Magnetic moments of ZnFe2Al2O7 (C2/c)

The starting structure is that of CdAl4O7 (C2/c), with the Al on one of its sites replaced by Fe, and Cd replaced by Zn.

Method
VASP relaxed the atoms and the lattice in PBE+U, with PBE PAW potentials (O, Al, Fe_pv, Zn), a 520 eV cutoff, Gaussian smearing of 0.05 eV, U = 5.3 eV on Fe d and 3×3×5 k-points along the computed cell's own vectors. r2SCAN was run once at that geometry, with no U, from the same starting spins. The spins are collinear and spin–orbit coupling is left out, so no moment has an orbital part. An atom's moment is the part within a sphere round it, so the atoms' moments needn't add up to the cell's. In a test, such moments on V to Ni lay typically 0.2 to 0.4 μB from measured ordered moments. In a test, a search of spin orders like the one below ended with antiparallel spins for three in four known antiferromagnets, and with parallel ones for seven in eight ferromagnets.

Computing times, on virtual CPUs of a shared server
Method | k-points | Work | Runs | Total CPU time
PBE+U (VASP) | 3×3×5 | 1 cell of 24 atoms, relaxed | 6 | 2.3 h
r2SCAN (VASP) | 3×3×5 | 1 cell of 24 atoms, fixed geometry | 1 | 67 min
A total includes any relaxation, mostly from another method's geometry, and further runs for band edges, spin states, other properties or references, whose cells and meshes can differ.

The PBE+U formation energy is against the pure elements, each relaxed by the same method but with no U on Fe. It includes the fitted corrections of Wang et al. (2021) that the Materials Project uses: −0.687 eV for each O and −2.256 eV for each Fe. In a test on known compounds, such values lay typically 0.05 eV per atom from measured enthalpies, and over 0.18 in one case of ten. It doesn't show whether the crystal is stable against other compounds.

Structure
The crystal is monoclinic (C2/c). Its 24-atom cell in extended XYZ format, in Å:
24
Lattice="6.5473 -4.733 -0.199 6.5473 4.733 -0.199 -1.6671 0 4.9836" pbc="T T T"
O 6.13 0.288 1.047
O 5.297 -0.288 3.539
O 0.414 0.62 2.963
O 10.18 0.62 4.114
O 11.014 -0.62 1.623
O 1.247 -0.62 0.471
O 7.744 -2.544 0.284
O 4.517 -2.544 1.81
O 3.683 2.544 4.301
O 6.911 2.544 2.776
O 8.29 -0.603 2.385
O 2.304 -0.603 4.693
O 3.137 0.603 2.201
O 9.124 0.603 -0.107
Al 1.479 0.793 1.551
Al 10.782 0.793 0.542
Al 9.948 -0.793 3.034
Al 0.646 -0.793 4.043
Fe 7.783 -0.668 0.493
Fe 4.478 -0.668 1.6
Fe 3.644 0.668 4.092
Fe 6.95 0.668 2.985
Zn 6.13 3.168 1.047
Zn 5.297 -3.168 3.539

Spin moments in μB, in the same order of atoms:
PBE+U: 0.00 0.00 −0.01 0.01 −0.01 0.01 0.12 −0.12 0.12 −0.12 0.00 0.00 0.00 0.00 0.00 0.00 0.00 0.00 4.26 −4.26 4.26 −4.26 0.00 0.00
r2SCAN: 0.00 0.00 −0.01 0.01 −0.01 0.01 0.15 −0.15 0.15 −0.15 −0.01 0.01 −0.01 0.01 0.00 0.00 0.00 0.00 4.06 −4.06 4.06 −4.06 0.00 0.00

Results
Net spin moment of the 24-atom cell: PBE+U gives 0.00 μB, r2SCAN gives 0.00 μB
Formation energy: PBE+U gives −2.384 eV/atom
Volume: PBE+U gives 12.74 Å³ per atom

In PBE+U the state given has antiparallel spins that cancel, and a gap at the computed k-points. Its spins started with sizes of 5 μB on Fe. The crystal was first relaxed from a start with parallel spins, and two other patterns of signs were then tried at that geometry. The lower lay 68 meV per atom of Fe below the first state, so it was relaxed in its turn and is the one given. The first had parallel spins, with a net moment of 20.00 μB for this cell. An order that wasn't tried may lie lower. The relaxation kept the symmetry of the atoms and their starting spins. Any distortions of under 0.02 Å were then averaged out.